Crystal record: CaPd2Ag4 (I4/mmm)

The starting structure is a calculated one from the Alexandria database (agm005943356).

How was it computed?
We optimised the atoms and lattice with plane-wave r2SCAN, keeping the symmetry. For comparison we relaxed it with the hybrid HSE06 and PBEsol.

Computing times, on virtual CPUs of a shared AMD EPYC server
Method | k-points | One run
r2SCAN | 8×8×8 | 53 s on 1 CPU
PBEsol | 8×8×8 | 38 s on 1 CPU
r2SCAN+SOC | 8×8×8 | 62 s on 2 CPUs
HSE06 | 7×7×7 | 35 s on 8 CPUs
One run is the wall time to compute the 7-atom cell from scratch, at fixed geometry with those k-points, plus any analysis of its bands, orbitals and charges, which differs between methods.

The resistivity is only the part that phonons cause in a perfect, ordered crystal, by the Boltzmann equation with harmonic phonons and no thermal expansion. In tests, half of 74 compounds measured 1.1 to 2 times r2SCAN's value, or 1.2 to 2.1 times PBEsol's, in part from their defects. A quarter measured more, carbides often several times as much, and a few about a third less than was computed. The mean over directions is the inverse of the mean conductivity, and is near a polycrystal's value. HSE06 tends to make a metal's bands too wide and its moments too large, so a GGA is often nearer to measurement.

Where are the atoms?
data_CaPd2Ag4
_symmetry_space_group_name_H-M 'I4/mmm'
_symmetry_Int_Tables_number 139
_cell_length_a 6.916
_cell_length_b 6.916
_cell_length_c 5.413
_cell_angle_alpha 90
_cell_angle_beta 90
_cell_angle_gamma 90
loop_
_atom_site_label
_atom_site_fract_x
_atom_site_fract_y
_atom_site_fract_z
Ca1 0 0 0
Pd1 0 0.5 0.25
Ag1 0.3011 0.3011 0

What is known of its stability?
At 0 K, r2SCAN finds no imaginary vibration in a supercell of 56 atoms.

What does the calculation predict?
Method | Formation energy (eV/atom) | Volume per atom (Å³) | Resistivity from phonons at 300 K (mean over directions), in μΩ cm | Bulk modulus (GPa)
r2SCAN | −0.240 | 18.49 | 7.2 | n/a
HSE06 | −0.267 | 18.91 | n/a | 87
PBEsol | −0.222 | 17.95 | 7.0 | 108

It has no band gap in r2SCAN. It has none in HSE06 either.